Relaxed structures: Y4C2Te

Films of Y4C2Te with (11-20) faces were cut to different thicknesses. Each has the bulk's composition, and bare surfaces. Indices refer to the conventional cell of the ordered crystal (R-3m). The in-plane lattice was held at the bulk's, and all atoms relaxed.

Y4C2Te (R-3m), relaxed in PBEsol:
{"group": "R-3m", "cell": {"a": 3.694, "c": 39.605}, "sites": [["C", "6c", 0, 0, 0.423], ["Te", "3a", 0, 0, 0], ["Y", "6c", 0, 0, 0.1212], ["Y", "6c", 0, 0, 0.2784]]}

The (11-20) surface of Y4C2Te (R-3m), 3.7 Å film, relaxed in r2SCAN:
14
Lattice="13.4606 -0.0189 0 -1.037 6.4159 0 0 0 14.8474" pbc="T T F"
Te -0.519 3.208 5.942
Y 8.238 1.664 6.611
Y 4.186 4.734 6.611
Y 1.881 1.263 6.691
Y 10.543 5.134 6.691
C 9.884 0.201 7.295
C 2.539 6.196 7.295
C 3.058 2.988 7.552
C 9.366 3.409 7.552
Y 4.704 1.526 8.237
Y 11.061 1.926 8.156
Y 1.362 4.471 8.156
Y 7.719 4.871 8.237
Te 0 0 8.906

The (11-20) surface of Y4C2Te (R-3m), 3.7 Å film, relaxed in PBEsol:
14
Lattice="13.3728 0.0009 0 -1.021 6.3166 0 0 0 14.8474" pbc="T T F"
Te -0.51 3.158 5.99
Y 8.19 1.676 6.598
Y 4.162 4.641 6.598
Y 1.873 1.213 6.669
Y 10.479 5.104 6.669
C 9.814 0.239 7.304
C 2.537 6.079 7.304
C 3.048 2.92 7.543
C 9.304 3.397 7.543
Y 4.672 1.483 8.249
Y 10.99 1.946 8.179
Y 1.362 4.371 8.179
Y 7.68 4.835 8.249
Te 0 0 8.858

The (11-20) surface of Y4C2Te (R-3m), 5.5 Å film, relaxed in r2SCAN:
21
Lattice="13.4606 -0.0189 0 -1.037 6.4159 0 0 0 16.6949" pbc="T T F"
Te -0.519 3.208 5.947
Y 2.077 1.361 6.512
Y 10.346 5.036 6.512
Y 8.341 2.039 6.631
Y 4.083 4.358 6.631
C 9.847 0.344 6.817
C 2.576 6.053 6.817
Te 0 0 8.347
Y 4.79 0.925 8.347
Y 11.116 1.768 8.347
C 3.049 2.827 8.347
C 9.374 3.57 8.347
Y 1.307 4.629 8.347
Y 7.634 5.472 8.347
C 9.847 0.344 9.878
C 2.576 6.053 9.878
Y 8.341 2.039 10.064
Y 4.083 4.358 10.064
Y 2.077 1.361 10.183
Y 10.346 5.036 10.183
Te -0.519 3.208 10.748

The (11-20) surface of Y4C2Te (R-3m), 5.5 Å film, relaxed in PBEsol:
21
Lattice="13.3728 0.0009 0 -1.021 6.3166 0 0 0 16.6949" pbc="T T F"
Te -0.51 3.158 6
Y 2.049 1.34 6.535
Y 10.303 4.978 6.535
Y 8.268 2.063 6.674
Y 4.084 4.254 6.674
C 9.773 0.372 6.834
C 2.579 5.946 6.834
Te 0 0 8.347
Y 4.768 0.902 8.347
Y 11.049 1.773 8.347
C 3.042 2.776 8.347
C 9.31 3.542 8.347
Y 1.303 4.545 8.347
Y 7.584 5.416 8.347
C 9.773 0.372 9.861
C 2.579 5.946 9.861
Y 8.268 2.063 10.021
Y 4.084 4.254 10.021
Y 2.049 1.34 10.16
Y 10.303 4.978 10.16
Te -0.51 3.158 10.695

The (11-20) surface of Y4C2Te (R-3m), 7.4 Å film, relaxed in r2SCAN:
28
Lattice="13.4606 -0.0189 0 -1.037 6.4159 0 0 0 18.5423" pbc="T T F"
Te -0.519 3.208 5.84
Y 2.165 1.38 6.51
Y 10.258 5.018 6.51
Y 8.219 1.898 6.579
Y 4.204 4.499 6.579
C 9.764 0.292 7.08
C 2.66 6.105 7.08
C 3.129 2.924 7.952
C 9.295 3.473 7.952
Y 11.1 1.858 8.133
Y 1.323 4.54 8.133
Te 0 0 8.167
Y 4.744 1.123 8.529
Y 7.679 5.274 8.529
Y 8.198 2.066 10.013
Y 4.226 4.331 10.013
Y 1.842 1.332 10.409
Te -0.519 3.208 10.375
Y 10.582 5.065 10.409
C 9.814 0.265 10.59
C 2.61 6.132 10.59
C 3.178 2.897 11.462
C 9.246 3.5 11.462
Y 4.723 1.291 11.963
Y 10.777 1.81 12.033
Y 1.647 4.587 12.033
Y 7.701 5.106 11.963
Te 0 0 12.702

The (11-20) surface of Y4C2Te (R-3m), 7.4 Å film, relaxed in PBEsol:
28
Lattice="13.3728 0.0009 0 -1.021 6.3166 0 0 0 18.5423" pbc="T T F"
Te -0.51 3.158 5.952
Y 2.14 1.38 6.554
Y 8.183 1.919 6.614
Y 4.169 4.399 6.614
Y 10.212 4.937 6.554
C 9.691 0.302 7.108
C 2.661 6.015 7.108
C 3.112 2.873 8.022
C 9.24 3.444 8.022
Te 0 0 8.164
Y 11.018 1.819 8.215
Y 1.334 4.499 8.215
Y 4.738 1.099 8.55
Y 7.614 5.219 8.55
Y 8.124 2.06 9.993
Y 4.227 4.257 9.993
Y 1.844 1.34 10.327
Y 10.508 4.977 10.327
Te -0.51 3.158 10.378
C 9.751 0.286 10.52
C 2.601 6.032 10.52
C 3.171 2.857 11.435
C 9.18 3.461 11.435
Y 4.679 1.24 11.928
Y 7.673 5.077 11.928
Y 10.723 1.779 11.988
Y 1.629 4.539 11.988
Te 0 0 12.59

The (11-20) surface of Y4C2Te (R-3m), 9.2 Å film, relaxed in r2SCAN:
35
Lattice="13.4606 -0.0189 0 -1.037 6.4159 0 0 0 20.3897" pbc="T T F"
Te -0.519 3.208 5.853
Y 2.125 1.409 6.495
Y 10.299 4.988 6.495
Y 8.239 2.033 6.638
Y 4.184 4.364 6.638
C 9.767 0.328 6.87
C 2.657 6.069 6.87
Te 0 0 8.132
Y 11.052 1.739 8.221
C 3.093 2.831 8.204
C 9.331 3.566 8.204
Y 1.372 4.658 8.221
Y 4.794 0.91 8.411
Y 7.63 5.487 8.411
C 9.842 0.367 10.195
Y 1.966 1.445 10.195
Y 8.275 2.241 10.195
Te -0.519 3.208 10.195
Y 4.149 4.156 10.195
Y 10.458 4.952 10.195
C 2.582 6.03 10.195
Y 4.794 0.91 11.979
Y 7.63 5.487 11.979
Y 11.052 1.739 12.169
C 3.093 2.831 12.186
C 9.331 3.566 12.186
Y 1.372 4.658 12.169
Te 0 0 12.258
C 9.767 0.328 13.519
C 2.657 6.069 13.519
Y 8.239 2.033 13.752
Y 4.184 4.364 13.752
Y 2.125 1.409 13.894
Y 10.299 4.988 13.894
Te -0.519 3.208 14.537

The (11-20) surface of Y4C2Te (R-3m), 9.2 Å film, relaxed in PBEsol:
35
Lattice="13.3728 0.0009 0 -1.021 6.3166 0 0 0 20.3897" pbc="T T F"
Te -0.51 3.158 5.94
Y 2.09 1.403 6.548
Y 10.261 4.915 6.548
Y 8.188 2.027 6.686
Y 4.164 4.29 6.686
C 9.699 0.331 6.904
C 2.653 5.987 6.904
Te 0 0 8.167
C 3.093 2.798 8.225
C 9.258 3.52 8.225
Y 10.978 1.725 8.27
Y 1.374 4.593 8.27
Y 4.756 0.9 8.448
Y 7.596 5.418 8.448
C 9.777 0.398 10.195
Y 1.941 1.427 10.195
Y 8.216 2.247 10.195
Te -0.51 3.158 10.195
Y 4.136 4.07 10.195
Y 10.411 4.89 10.195
C 2.575 5.92 10.195
Y 4.756 0.9 11.942
Y 7.596 5.418 11.942
Y 10.978 1.725 12.12
Y 1.374 4.593 12.12
Te 0 0 12.222
C 3.093 2.798 12.165
C 9.258 3.52 12.165
C 9.699 0.331 13.485
C 2.653 5.987 13.485
Y 8.188 2.027 13.703
Y 4.164 4.29 13.703
Y 2.09 1.403 13.841
Y 10.261 4.915 13.841
Te -0.51 3.158 14.45
